Computed properties of Ga7AlSbP2As5 (Pm)

This crystal was modelled from Ga7AlP3As5 (Pm; itself made from GaAs by substitution) by replacing 33.3% of the P by Sb in an ordered pattern.

We optimised the atoms and lattice with plane-wave PBEsol in VASP, keeping the symmetry. We then ran the hybrid HSE06@PBE (GPAW) on the result. For comparison we relaxed it with the machine-learned potential PET-MAD-S 1.6.

Computing times, on virtual CPUs of a shared server
Method | k-points | One run
PBEsol (VASP) | 4×7×2 | not given
r2SCAN (GPAW) | 4×7×2 | 6.7 min on 4 CPUs
HSE06@PBE (GPAW) | 2×4×1 | 1.8 min on 2 CPUs
PET-MAD-S 1.6 | n/a | under 1 s on 1 CPU
One run is the wall time to compute the 16-atom cell from scratch, at fixed geometry with those k-points, plus any analysis of its bands, orbitals and charges, which differs between methods.

The formation energy's elemental references include orthorhombic P.

The crystal is monoclinic (Pm). Its primitive cell in POSCAR format:
Ga7AlSbP2As5
1.0
6.9393 0 0.0019
0 4.0061 0
-2.3172 0 13.0816
Al Sb P Ga As
1 1 2 7 5
Direct
0.7501 0.5 0.7563
0.8113 0 0.4348
0.5593 0.5 0.1817
0.8108 0.5 0.9391
0.9926 0 0.9958
0.7385 0 0.2365
0.49 0 0.505
0.2524 0 0.7542
0.5047 0.5 0.0008
0.2548 0.5 0.2453
0.0173 0.5 0.5066
0.0616 0 0.1829
0.5628 0 0.6921
0.3137 0 0.9399
0.315 0.5 0.4358
0.065 0.5 0.6933

Al has 3 As at 2.46 to 2.47 and 1 P at 2.39 Å.

Method | Band gap (eV) | Formation energy (eV/atom) | Volume per atom (Å³) | Bulk modulus (GPa)
PBEsol | 0.23 | −0.302 | 22.73 | n/a
HSE06@PBE | 1.01 | n/a | n/a | n/a
PET-MAD-S 1.6 | n/a | −0.436 | 22.88 | 65

The PBEsol gap is so narrow that the bands may be crossed or inverted.

At 0 K, PET-MAD-S 1.6 finds no imaginary vibration in a supercell of 64 atoms. Its PBEsol energy of mixing from Ga7AlP3As5 and Ga7AlSb3As5 in the Pm structure is +12 meV/atom.